Relaxed structures: NiAgCu2In2

Hydrostatic pressure was applied to NiAgCu2In2. The atoms and the lattice relaxed at each pressure.

NiAgCu2In2 (P-6m2), at 1.5 GPa, relaxed in PBE (Quantum ESPRESSO):
{"group": "P-6m2", "cell": {"a": 4.512, "c": 5.463}, "sites": [["Ag", "1c", "1/3", "2/3", 0], ["Cu", "2i", "2/3", "1/3", 0.2624], ["In", "1a", 0, 0, 0], ["In", "1d", "1/3", "2/3", 0.5], ["Ni", "1b", 0, 0, 0.5]]}

NiAgCu2In2 (P-6m2), at 3 GPa, relaxed in PBE (Quantum ESPRESSO):
{"group": "P-6m2", "cell": {"a": 4.493, "c": 5.435}, "sites": [["Ag", "1c", "1/3", "2/3", 0], ["Cu", "2i", "2/3", "1/3", 0.2618], ["In", "1a", 0, 0, 0], ["In", "1d", "1/3", "2/3", 0.5], ["Ni", "1b", 0, 0, 0.5]]}

NiAgCu2In2 (P-6m2), at 4.5 GPa, relaxed in PBE (Quantum ESPRESSO):
{"group": "P-6m2", "cell": {"a": 4.475, "c": 5.41}, "sites": [["Ag", "1c", "1/3", "2/3", 0], ["Cu", "2i", "2/3", "1/3", 0.2613], ["In", "1a", 0, 0, 0], ["In", "1d", "1/3", "2/3", 0.5], ["Ni", "1b", 0, 0, 0.5]]}
